Rb2CdGeO4 (I-4)

Rb2CdGeO4 was built from K2CdGeO4 (I-4) by replacing K by Rb.

Method
We optimised the atoms and lattice with plane-wave PBEsol in VASP, keeping the symmetry. We then ran rMGGAC (VASP) on the result. For comparison we relaxed it with the hybrid HSE06 (VASP) and the machine-learned potential MACE-MPA-0.

Computing times, on virtual CPUs of a shared AMD EPYC server
Method | k-points | One run
PBEsol (VASP) | 6×6×6 | 2.7 min on 1 CPU
rMGGAC (VASP) | 6×6×6 | 7.2 min on 2 CPUs
DD-RSH-CAM (VASP) | 3×3×3 | 3.2 min on 8 CPUs
HSE06 (VASP) | 3×3×3 | 2.5 min on 16 CPUs
MACE-MPA-0 | n/a | under 1 s on 1 CPU
One run is the wall time to compute the 8-atom cell from scratch, at fixed geometry with those k-points, plus any analysis of its bands, orbitals and charges, which differs between methods. One run of DD-RSH-CAM (VASP) leaves out the run for its permittivity. Semilocal runs correct the energies, forces and stresses of HSE06 (VASP) for a coarse k-mesh, and a single run's time leaves them out.

rMGGAC is the meta-GGA MGGAC with a revised correlation, which also depends on the kinetic energy density. The HSE06 k-mesh is coarse, which can put its gap about 0.05 eV off.

Structure
The crystal is tetragonal (I-4). Its primitive cell in extended XYZ format, in Å:
8
Lattice="-3.0226 3.0226 3.8833 3.0226 -3.0226 3.8833 3.0226 3.0226 -3.8833" pbc="T T T"
O -0.811 1.756 2.887
O 1.266 2.212 0.996
O 3.833 1.266 -0.996
O 1.756 0.811 4.879
Rb 0 0 0
Rb 3.023 0 1.942
Ge 0 3.023 1.942
Cd 0 0 3.883

Rb has 4 O at 2.74 to 2.98 Å; Cd has 4 O at 2.18 Å; Ge has 4 O at 1.78 Å.

Properties
Band gap (eV): PBEsol gives 2.36, HSE06 gives 4.02, rMGGAC gives 3.32
Formation energy (eV/atom): PBEsol gives −1.633, HSE06 gives −1.630, MACE-MPA-0 gives −1.699
Volume per atom (Å³): PBEsol gives 17.74, HSE06 gives 18.25, MACE-MPA-0 gives 18.90
Mean static permittivity: PBEsol gives 12.9
Bulk modulus (GPa): PBEsol gives 52, MACE-MPA-0 gives 46
Harmonic-mean electron mass (m_e): PBEsol gives 0.367, rMGGAC gives 0.407

In PBEsol the gap is indirect; the valence edge is mainly O p; the conduction edge is mainly O s, Cd s and O p. The hybrid DD-RSH-CAM in the program VASP disagrees on the band gap, giving 5.82 eV.

Stability
At 0 K, PBEsol finds no imaginary vibration at the zone centre, though MACE-MPA-0 finds it unstable, with imaginary vibration in a supercell of 64 atoms (down to 35i cm⁻¹).